Relaxed structures: Bi2O3

In Bi2O3, a fraction x of the Bi atoms was replaced by Sb. Every composition used one cell of 20 atoms with 8 of these sites, and the atoms and the lattice relaxed.

Bi7SbO12 (P1), relaxed in PBEsol (our DFT code):
20
Lattice="4.9821 -0.0004 -0.0032 -0.001 12.6029 0.0339 -0.0034 0.0152 5.5703" pbc="T T T"
O 1.242 3.158 0.104
O 1.877 5.614 0.948
O 0.561 0.745 0.985
Sb 2.734 7.911 0.954
Bi 4.815 10.998 1.075
Bi 2.313 1.601 1.774
Bi 0.164 4.711 1.758
O 4.264 7.024 1.848
O 3.048 11.873 1.848
O 3.752 9.482 2.712
O 1.235 3.159 2.888
O 0.54 5.583 3.735
O 1.945 0.748 3.769
Bi 4.82 7.901 3.78
Bi 2.675 11.026 3.828
Bi 0.184 1.592 4.561
Bi 2.29 4.749 4.561
O 4.431 11.849 4.643
O 3.092 7.061 4.7
O 3.796 9.394 5.538

BiSbO3 (Pna21), relaxed in LDA (CP2K):
{"group": "Pna2_1", "cell": {"a": 5.496, "b": 12.441, "c": 4.849}, "sites": [["Bi", "4a", 0.0675, 0.3736, 0.0226], ["O", "4a", 0.081, 0.9446, 0.6392], ["O", "4a", 0.0888, 0.5597, 0.8905], ["O", "4a", 0.2418, 0.7436, 0.7372], ["Sb", "4a", 0.0757, 0.127, 0.4605]]}

BiSb3O6 (Pc), relaxed in PBEsol (our DFT code) (doubtful: two programs disagree under PBEsol):
{"group": "Pc", "cell": {"a": 4.955, "b": 5.448, "c": 13.348, "beta": 111.61}, "sites": [["Bi", "2a", 0.6519, 0.3103, 0.1267], ["O", "2a", 0.0982, 0.1517, 0.4426], ["O", "2a", 0.3013, 0.3441, 0.9432], ["O", "2a", 0.6958, 0.3389, 0.555], ["O", "2a", 0.938, 0.1514, 0.0583], ["O", "2a", 0.9901, 0.4967, 0.7569], ["O", "2a", 0.9954, 0.0048, 0.7475], ["Sb", "2a", 0.0812, 0.1816, 0.6255], ["Sb", "2a", 0.3316, 0.3305, 0.3721], ["Sb", "2a", 0.9165, 0.1752, 0.8722]]}

Sb2O3 (Pccn), relaxed in r2SCAN (our DFT code) (doubtful: two programs disagree under PBEsol):
{"group": "Pccn", "cell": {"a": 5.027, "b": 12.518, "c": 5.438}, "sites": [["O", "4c", 0.25, 0.25, 0.4755], ["O", "8e", 0.1519, 0.0592, 0.1434], ["Sb", "8e", 0.0465, 0.1274, 0.8215]]}

Sb2O3 (Pccn), relaxed in LDA (CP2K):
{"group": "Pccn", "cell": {"a": 4.843, "b": 12.223, "c": 5.378}, "sites": [["O", "4c", 0.25, 0.25, 0.0016], ["O", "8e", 0.1379, 0.0565, 0.156], ["Sb", "8e", 0.0332, 0.1272, 0.8209]]}
